Hexagonal IrGa2Al6 from first principles

This crystal was modelled from CoGa2Al6 (P-62m) by replacing Co by Ir.

Method
r2SCAN: meta-GGA DFT (our DFT code), gave the structure
HSE06: hybrid DFT (our DFT code), relaxed for itself
PBEsol: plane-wave DFT (our DFT code), relaxed for itself
MACE-MPA-0: machine-learned potential, relaxed for itself

Computing times, on virtual CPUs of a shared AMD EPYC server
Method | k-points | One run
r2SCAN (our DFT code) | 6×6×10 | 52 s on 1 CPU
r2SCAN (GPAW) | 6×6×10 | not given
PBEsol (our DFT code) | 6×6×10 | 24 s on 1 CPU
MGGAC (VASP) | 6×6×10 | not given
r2SCAN+rVV10 (our DFT code) | 6×6×10 | 30 s on 1 CPU
HSE03+SOC (our DFT code) | 6×6×10 | 3.3 min on 16 CPUs
HSE06 (our DFT code) | 6×6×10 | 63 s on 6 CPUs
MACE-MPA-0 | n/a | under 1 s on 1 CPU
One run is the wall time to compute the 9-atom cell from scratch, at fixed geometry with those k-points, plus any analysis of its bands, orbitals and charges, which differs between methods.

HSE06 tends to make a metal's bands too wide and its moments too large, so a GGA is often nearer to measurement. The density of states is a broadened average over interpolated bands, and can be 20% or more from the value at the Fermi level itself.

Structure
data_IrGa2Al6
_symmetry_space_group_name_H-M 'P-62m'
_symmetry_Int_Tables_number 189
_cell_length_a 6.895
_cell_length_b 6.895
_cell_length_c 3.592
_cell_angle_alpha 90
_cell_angle_beta 90
_cell_angle_gamma 120
loop_
_atom_site_label
_atom_site_fract_x
_atom_site_fract_y
_atom_site_fract_z
Al1 0 0.6278 0
Al2 0 0.2592 0.5
Ir1 0 0 0
Ga1 0.3333 0.6667 0.5

Stability
At 0 K, PBEsol finds no imaginary vibration at the zone centre, though MACE-MPA-0 finds it unstable, with imaginary vibration in a supercell of 72 atoms (down to 86i cm⁻¹).

Properties
Property | r2SCAN | HSE06 | PBEsol | MACE-MPA-0
Formation energy (eV/atom) | −0.276 | −0.330 | −0.280 | −0.270
Volume per atom (Å³) | 16.43 | 16.57 | 16.37 | 16.58
Bulk modulus (GPa) | n/a | n/a | 93 | 95
Density of states at E_F (states/eV per atom) | 0.28 | 0.23 | 0.29 | n/a
Shear modulus (GPa) | n/a | n/a | 43 | 24
Debye temperature from elasticity (K) | n/a | n/a | 365 | 277
Highest phonon at Γ (cm⁻¹) | n/a | 335 | 328 | 300

It has no band gap in r2SCAN. It has none in HSE03+SOC or HSE06 either.